Trigonal Cd2Ga2O5 from first principles

This crystal was modelled from Ge2Ga2O5 (P-3m1; itself made from Ge2Sb2Te5 by substitution) by replacing Ge by Cd.

Method
rev-vdW-DF2: plane-wave DFT (VASP), gave the structure
HSE06@PBE: hybrid DFT (GPAW), at the rev-vdW-DF2 geometry

Computing times, on virtual CPUs of a shared server
Method | k-points | One run
rev-vdW-DF2 (VASP) | 11×11×3 | not given
HSE06@PBE (GPAW) | 6×6×2 | 3.4 min on 4 CPUs
One run is the wall time to compute the 9-atom cell from scratch, at fixed geometry with those k-points, plus any analysis of its bands, orbitals and charges, which differs between methods.

A machine-learned potential finds that this structure, once disturbed, distorts and gains at least 8 meV per atom. In rev-vdW-DF2, the valence edge lies off the points of symmetry and was only roughly located, which at times puts the hole mass 10% or more off.

Properties
Band gap (eV): rev-vdW-DF2 gives 0.70, HSE06@PBE gives 2.00
Formation energy (eV/atom): rev-vdW-DF2 gives −1.504
Volume per atom (Å³): rev-vdW-DF2 gives 11.87
Harmonic-mean electron mass (m_e): rev-vdW-DF2 gives 0.191
Harmonic-mean hole mass (m_e): rev-vdW-DF2 gives 1.83

In rev-vdW-DF2 the gap is indirect; the valence edge is mainly O p; the conduction edge is mainly Cd s, O p and O s.

Structure
The crystal is trigonal (P-3m1). Its primitive cell in extended XYZ format, in Å:
9
Lattice="3.1188 0 0 -1.5594 2.701 0 0 0 12.6831" pbc="T T T"
O 0 0 0
O 1.559 0.9 9.72
O 0 1.801 2.963
O 0 1.801 7.671
O 1.559 0.9 5.012
Ga 0 0 8.362
Ga 0 0 4.321
Cd 0 1.801 11.213
Cd 1.559 0.9 1.47

Cd has 6 O at 2.32 to 2.34 Å; Ga has 6 O at 1.93 to 2.26 Å.